Relaxed structures: PtTe

One point defect at a time was put into strained PtTe: Te-on-Pt antisite; Te interstitial. The perfect cell has 28 atoms. Its lattice was held, and the atoms relaxed.

PtTe (R-3m), under +1% of biaxial strain in the (0001) plane, relaxed in PBEsol (VASP):
{"group": "R-3m", "cell": {"a": 4.002, "c": 19.592}, "sites": [["Pt", "6c", 0, 0, 0.3697], ["Te", "6c", 0, 0, 0.0979]]}

A neutral Te-on-Pt antisite in PtTe (R-3m), under +1% of biaxial strain in the (0001) plane, 28-atom cell, relaxed in PBEsol (VASP):
{"group": "R3", "cell": {"a": 10.589, "c": 19.592}, "sites": [["Pt", "3a", 0, 0, 0.7977], ["Pt", "9b", 0.0436, 0.8079, 0.7255], ["Pt", "9b", 0.0493, 0.8124, 0.4658], ["Pt", "9b", 0.1413, 0.4238, 0.7999], ["Pt", "9b", 0.1427, 0.4283, 0.0596], ["Te", "3a", 0, 0, 0.066], ["Te", "3a", 0, 0, 0.3312], ["Te", "3a", 0, 0, 0.5282], ["Te", "9b", 0.0487, 0.8052, 0.1961], ["Te", "9b", 0.0537, 0.7824, 0.9862], ["Te", "9b", 0.1394, 0.4296, 0.3311], ["Te", "9b", 0.1458, 0.4301, 0.5281]]}

A neutral Te interstitial in PtTe (R-3m), under +1% of biaxial strain in the (0001) plane, 28-atom cell, relaxed in PBEsol (VASP):
{"group": "R3", "cell": {"a": 10.589, "c": 19.592}, "sites": [["Pt", "3a", 0, 0, 0.3387], ["Pt", "3a", 0, 0, 0.4839], ["Pt", "9b", 0.0452, 0.8059, 0.8886], ["Pt", "9b", 0.056, 0.8109, 0.1483], ["Pt", "9b", 0.1412, 0.4321, 0.2239], ["Pt", "9b", 0.1434, 0.4316, 0.4837], ["Te", "3a", 0, 0, 0.2056], ["Te", "3a", 0, 0, 0.7531], ["Te", "3a", 0, 0, 0.9499], ["Te", "9b", 0.0417, 0.8054, 0.6192], ["Te", "9b", 0.0522, 0.8085, 0.4216], ["Te", "9b", 0.1137, 0.3907, 0.9625], ["Te", "9b", 0.1428, 0.4202, 0.7509]]}
